Relaxed structures: Sn2Te5

Films of Sn2Te5 with (100) faces were cut to different thicknesses. Each has the bulk's composition, and bare surfaces. The in-plane lattice was held at the bulk's, and all atoms relaxed.

The (100) surface of Sn2Te5 (C2/m), 5.8 Å film, relaxed in HSE06:
7
Lattice="9.8278 0 0 0 4.2972 0 0 0 15.8791" pbc="T T F"
Sn 6.577 0 6.403
Te 8.66 2.149 6.615
Te 2.284 0 6.758
Te 4.065 2.149 7.94
Te 5.847 0 9.121
Te 9.299 2.149 9.264
Sn 1.554 0 9.476

The (100) surface of Sn2Te5 (C2/m), 5.8 Å film, relaxed in PBEsol:
7
Lattice="9.2746 0 0 0 4.2799 0 0 0 15.8791" pbc="T T F"
Sn 6.123 0 6.408
Te 8.222 2.14 6.601
Te 2.077 0 6.7
Te 3.837 2.14 7.94
Te 5.596 0 9.179
Te 8.726 2.14 9.278
Sn 1.55 0 9.471

The (100) surface of Sn2Te5 (C2/m), 5.8 Å film, relaxed in r2SCAN:
7
Lattice="9.9198 0 0 0 4.3161 0 0 0 15.8791" pbc="T T F"
Sn 6.644 0 6.406
Te 8.722 2.158 6.61
Te 2.3 0 6.749
Te 4.103 2.158 7.94
Te 5.907 0 9.13
Te 9.405 2.158 9.269
Sn 1.563 0 9.473

The (100) surface of Sn2Te5 (C2/m), 11.7 Å film, relaxed in HSE06:
14
Lattice="9.8278 0 0 0 4.2972 0 0 0 21.7124" pbc="T T F"
Sn 6.659 0 6.293
Te 8.712 2.149 6.523
Te 2.312 0 6.65
Te 4.105 2.149 7.869
Te 5.877 0 9.023
Te 9.31 2.149 9.246
Sn 1.553 0 9.34
Sn 0.816 2.149 12.373
Te 2.886 0 12.467
Te 6.319 2.149 12.69
Te 8.092 0 13.844
Te 0.056 2.149 15.062
Te 3.485 0 15.19
Sn 5.537 2.149 15.419

The (100) surface of Sn2Te5 (C2/m), 11.7 Å film, relaxed in PBEsol:
14
Lattice="9.2746 0 0 0 4.2799 0 0 0 21.7124" pbc="T T F"
Sn 6.218 0 6.421
Te 8.277 2.14 6.579
Te 2.135 0 6.683
Te 3.883 2.14 8.009
Te 5.626 0 9.23
Sn 1.515 0 9.407
Te 8.724 2.14 9.38
Te 2.786 0 12.332
Sn 0.72 2.14 12.305
Te 5.884 2.14 12.483
Te 7.627 0 13.704
Te 0.1 2.14 15.03
Te 3.233 0 15.133
Sn 5.291 2.14 15.291

The (100) surface of Sn2Te5 (C2/m), 11.7 Å film, relaxed in r2SCAN:
14
Lattice="9.9198 0 0 0 4.3161 0 0 0 21.7124" pbc="T T F"
Sn 6.749 0 6.332
Te 8.782 2.158 6.566
Te 2.332 0 6.66
Te 4.141 2.158 7.92
Te 5.933 0 9.072
Sn 1.565 0 9.346
Te 9.418 2.158 9.343
Te 2.892 0 12.369
Sn 0.825 2.158 12.366
Te 6.378 2.158 12.64
Te 8.169 0 13.792
Te 3.528 0 15.147
Te 0.059 2.158 15.052
Sn 5.562 2.158 15.381

The (100) surface of Sn2Te5 (C2/m), 17.5 Å film, relaxed in HSE06:
21
Lattice="9.8278 0 0 0 4.2972 0 0 0 27.5458" pbc="T T F"
Sn 6.671 0 6.154
Te 8.725 2.149 6.385
Te 2.337 0 6.49
Te 4.118 2.149 7.712
Te 5.89 0 8.881
Te 9.338 2.149 9.097
Sn 1.587 0 9.191
Sn 0.889 2.149 12.257
Te 2.941 0 12.389
Te 6.346 2.149 12.587
Te 8.131 0 13.773
Te 0.088 2.149 14.959
Te 3.493 0 15.157
Sn 5.545 2.149 15.289
Sn 4.847 0 18.354
Te 6.924 2.149 18.448
Te 0.544 0 18.664
Te 2.316 2.149 19.834
Te 4.097 0 21.056
Te 7.537 2.149 21.161
Sn 9.591 0 21.392

The (100) surface of Sn2Te5 (C2/m), 17.5 Å film, relaxed in PBEsol:
21
Lattice="9.2746 0 0 0 4.2799 0 0 0 27.5458" pbc="T T F"
Sn 6.207 0 6.411
Te 2.147 0 6.618
Te 8.266 2.14 6.579
Te 3.871 2.14 7.959
Te 5.611 0 9.216
Sn 1.548 0 9.367
Te 8.742 2.14 9.367
Te 2.832 0 12.342
Sn 0.781 2.14 12.314
Te 5.941 2.14 12.463
Te 7.673 0 13.773
Te 0.131 2.14 15.083
Te 3.24 0 15.204
Sn 5.291 2.14 15.232
Sn 4.524 0 18.179
Te 6.604 2.14 18.179
Te 0.461 0 18.329
Te 2.2 2.14 19.587
Te 3.925 0 20.928
Te 7.081 2.14 20.967
Sn 9.139 0 21.135

The (100) surface of Sn2Te5 (C2/m), 17.5 Å film, relaxed in r2SCAN:
21
Lattice="9.9198 0 0 0 4.3161 0 0 0 27.5458" pbc="T T F"
Sn 6.795 0 6.221
Te 2.399 0 6.519
Te 8.833 2.158 6.454
Te 4.192 2.158 7.783
Te 5.984 0 8.958
Sn 1.643 0 9.223
Te 9.483 2.158 9.211
Sn 0.916 2.158 12.283
Te 2.961 0 12.353
Te 6.407 2.158 12.558
Te 8.207 0 13.773
Te 0.087 2.158 14.988
Te 3.533 0 15.193
Sn 5.578 2.158 15.262
Sn 4.851 0 18.322
Te 6.931 2.158 18.335
Te 0.51 0 18.588
Te 2.303 2.158 19.762
Te 4.095 0 21.026
Te 7.581 2.158 21.092
Sn 9.619 0 21.325
